Relaxed structures: La3Y3ScSe8

One point defect at a time was put into La3Y3ScSe8: Se vacancy (5-fold site); Y vacancy; Y-on-La antisite. The perfect cell has 30 atoms. Its lattice was held, and the atoms relaxed.

La3Y3ScSe8 (R-3m), relaxed in r2SCAN:
{"group": "R-3m", "cell": {"a": 8.244, "c": 20.75}, "sites": [["La", "9d", 0, 0.5, 0.5], ["Sc", "3a", 0, 0, 0], ["Se", "6c", 0, 0, 0.2564], ["Se", "18h", 0.0067, 0.5034, 0.7423], ["Y", "9e", 0, 0.5, 0]]}

La3Y3ScSe8 (R-3m), relaxed in PBEsol:
{"group": "R-3m", "cell": {"a": 8.138, "c": 20.467}, "sites": [["La", "9d", 0, 0.5, 0.5], ["Sc", "3a", 0, 0, 0], ["Se", "6c", 0, 0, 0.256], ["Se", "18h", 0.0056, 0.5028, 0.7429], ["Y", "9e", 0, 0.5, 0]]}

A neutral Se vacancy (5-fold site) in La3Y3ScSe8 (R-3m), 30-atom cell, relaxed in r2SCAN:
29
Lattice="4.122 -7.1396 0 4.122 7.1396 0 0 4.7597 13.8336" pbc="T T T"
Se 4.12 -4.816 1.559
Se 2.021 -1.167 1.559
Se 6.231 -1.16 1.559
Se 4.123 2.379 1.599
La 2.046 1.194 3.487
La 6.185 1.189 3.472
La 4.111 4.77 3.487
Se 4.118 0.072 5.367
Se 2.097 3.549 5.378
Se 6.119 3.537 5.367
Se 4.106 7.149 5.35
Y 4.132 -4.74 6.917
Y 6.171 -1.208 6.917
Y 6.184 5.949 6.926
Sc 4.125 2.378 6.988
Se 4.123 -2.381 8.523
Se 2.064 1.196 8.5
Se 4.118 4.754 8.5
La 4.14 0.013 10.34
La 6.181 3.548 10.34
La 2.084 3.557 10.352
Se 4.132 2.374 12.228
Se 2.02 5.924 12.249
Se 6.244 5.915 12.216
Se 4.124 9.568 12.249
Sc 4.123 -2.38 13.811
Y 2.071 1.177 13.804
Y 4.139 4.757 13.804
Y 2.063 8.329 13.825

A neutral Se vacancy (5-fold site) in La3Y3ScSe8 (R-3m), 30-atom cell, relaxed in PBEsol:
29
Lattice="4.0688 -7.0474 0 4.0688 7.0474 0 0 4.6983 13.6446" pbc="T T T"
Se 4.068 -4.75 1.551
Se 2.003 -1.156 1.55
Se 6.147 -1.148 1.551
Se 4.07 2.348 1.585
La 2.024 1.176 3.436
La 6.103 1.175 3.427
La 4.062 4.706 3.436
Se 4.067 0.061 5.284
Se 2.052 3.514 5.288
Se 6.05 3.495 5.284
Se 4.054 7.056 5.27
Y 0.013 2.366 6.83
Y 2.026 5.853 6.83
Y 6.105 5.872 6.832
Sc 4.04 2.366 6.853
Se 4.067 -2.348 8.414
Se 2.044 1.179 8.399
Se 4.069 4.688 8.399
La 4.088 0.001 10.213
La 2.045 3.517 10.215
La 6.111 3.507 10.213
Se 4.078 2.344 12.048
Se 6.155 5.843 12.032
Se 2.007 5.854 12.071
Se 4.072 9.429 12.071
Sc 4.071 -2.35 13.617
Y 2.045 1.16 13.618
Y 4.087 4.696 13.618
Y 2.035 8.221 13.638

A neutral Y vacancy in La3Y3ScSe8 (R-3m), 30-atom cell, relaxed in r2SCAN:
{"group": "C2/m", "cell": {"a": 14.279, "b": 8.244, "c": 14.63, "beta": 108.99}, "sites": [["La", "4i", 0.2493, 0.5, 0.749], ["La", "8j", 0.0011, 0.248, 0.7465], ["Sc", "2a", 0, 0, 0], ["Sc", "2d", 0, 0.5, 0.5], ["Se", "4i", 0.1255, 0.5, 0.3855], ["Se", "4i", 0.1255, 0, 0.8866], ["Se", "4i", 0.1273, 0.5, 0.8835], ["Se", "4i", 0.128, 0, 0.3856], ["Se", "8j", 0.1183, 0.2446, 0.1138], ["Se", "8j", 0.1191, 0.2618, 0.6123], ["Y", "2b", 0, 0.5, 0], ["Y", "4e", 0.25, 0.25, 0], ["Y", "4f", 0.25, 0.25, 0.5]]}

A neutral Y vacancy in La3Y3ScSe8 (R-3m), 30-atom cell, relaxed in PBEsol:
{"group": "C2/m", "cell": {"a": 14.095, "b": 8.138, "c": 14.431, "beta": 109.0}, "sites": [["La", "4i", 0.2492, 0.5, 0.748], ["La", "8j", 0.0009, 0.2483, 0.7467], ["Sc", "2a", 0, 0, 0], ["Sc", "2d", 0, 0.5, 0.5], ["Se", "4i", 0.1257, 0, 0.8858], ["Se", "4i", 0.1259, 0.5, 0.3846], ["Se", "4i", 0.1264, 0, 0.3865], ["Se", "4i", 0.1274, 0.5, 0.8829], ["Se", "8j", 0.1185, 0.259, 0.6119], ["Se", "8j", 0.119, 0.2451, 0.1148], ["Y", "2b", 0, 0.5, 0], ["Y", "4e", 0.25, 0.25, 0], ["Y", "4f", 0.25, 0.25, 0.5]]}

A neutral Y-on-La antisite in La3Y3ScSe8 (R-3m), 30-atom cell, relaxed in r2SCAN:
{"group": "C2/m", "cell": {"a": 14.279, "b": 8.244, "c": 14.63, "beta": 108.99}, "sites": [["La", "2d", 0, 0.5, 0.5], ["La", "4e", 0.25, 0.25, 0], ["La", "4f", 0.25, 0.25, 0.5], ["Sc", "4i", 0.2485, 0, 0.2485], ["Se", "4i", 0.1188, 0, 0.8702], ["Se", "4i", 0.1219, 0.5, 0.3639], ["Se", "4i", 0.124, 0, 0.3627], ["Se", "4i", 0.1251, 0.5, 0.8639], ["Se", "8j", 0.1256, 0.2394, 0.1311], ["Se", "8j", 0.1324, 0.2542, 0.6389], ["Y", "2a", 0, 0, 0], ["Y", "4i", 0.2475, 0.5, 0.2448], ["Y", "8j", 0.0006, 0.2498, 0.751]]}

A neutral Y-on-La antisite in La3Y3ScSe8 (R-3m), 30-atom cell, relaxed in PBEsol:
{"group": "C2/m", "cell": {"a": 14.095, "b": 8.138, "c": 14.431, "beta": 109.0}, "sites": [["La", "2a", 0, 0, 0], ["La", "4e", 0.25, 0.25, 0], ["La", "4f", 0.25, 0.25, 0.5], ["Sc", "4i", 0.2484, 0.5, 0.7484], ["Se", "4i", 0.1191, 0.5, 0.3705], ["Se", "4i", 0.1222, 0, 0.8646], ["Se", "4i", 0.1239, 0.5, 0.8637], ["Se", "4i", 0.1248, 0, 0.3647], ["Se", "8j", 0.1252, 0.2593, 0.6304], ["Se", "8j", 0.1318, 0.2465, 0.1378], ["Y", "2d", 0, 0.5, 0.5], ["Y", "4i", 0.2475, 0, 0.7449], ["Y", "8j", 0.0005, 0.2502, 0.2509]]}
